Crystal record: TiCu2Ni2 (I4/mmm)

This crystal was modelled from TiCu2Al2 (Immm; itself made from Al by substitution) by replacing Al by Ni.

The geometry is from r2SCAN (500 eV cutoff) under symmetry constraints. Values from PBEsol and the machine-learned potential MACE-MPA-0 follow a separate relaxation.

Computing times, on virtual CPUs of a shared AMD EPYC server
Method | k-points | One run
r2SCAN | 12×12×12 | 2.5 min on 1 CPU
PBEsol | 12×12×12 | 1.7 min on 1 CPU
r2SCAN+rVV10 | 12×12×12 | 79 s on 1 CPU
MACE-MPA-0 | n/a | under 1 s on 1 CPU
PBEsol+DMFT (w2dynamics) | 14×14×14 | not given
One run is the wall time to compute the 5-atom cell from scratch, at fixed geometry with those k-points, plus any analysis of its bands, orbitals and charges, which differs between methods. DMFT's k-points and times are for primitive cells, which can have fewer atoms, and one run covers its bands and all the iterations of its loop.

The cell's proportions changed by 24% as it relaxed. A machine-learned potential finds that this structure, once disturbed, distorts and gains at least 38 meV per atom. r2SCAN tends to overstate a metal's moments. The density of states is a broadened average over interpolated bands, and can be 20% or more from the value at the Fermi level itself. The spins were started parallel, and another order may lie lower.

The crystal is tetragonal (I4/mmm). Its primitive cell in POSCAR format:
TiCu2Ni2
1.0
-3.0756 0 0
0 3.0756 0
1.5378 -1.5378 -6.3714
Ni Ti Cu
2 1 2
Direct
0.3008 0.3008 0.6017
0.6992 0.6992 0.3983
0.5 0.5 0
0.8924 0.8924 0.7848
0.1076 0.1076 0.2152

Property | r2SCAN | PBEsol | MACE-MPA-0
Formation energy (eV/atom) | −0.019 | −0.048 | −0.040
Spin moment per atom (μB) | 0.06 | 0.03 | n/a
Volume per atom (Å³) | 12.05 | 11.91 | 12.50
Density of states at E_F (states/eV per atom) | 0.79 | 0.87 | n/a
Highest phonon at Γ (cm⁻¹) | 267 | 269 | 237

It has no band gap in r2SCAN, and the states at the Fermi level are mainly Ni d and Ti d. The force field EAM has no result, as it relaxes the parent to another structure. Dynamical mean-field theory (PBEsol+DMFT in w2dynamics; U = 8.5 eV and J = 0.93 eV on Ni d; U = 3.7 eV and J = 0.57 eV on Ti d) describes the paramagnet at 600 K. Such results depend on U and J. The paramagnet is a Fermi liquid. It has a mass enhancement of 1.5 and no large unscreened d moment.

At 0 K, r2SCAN finds no imaginary vibration at the zone centre, though PBEsol finds it unstable against strain.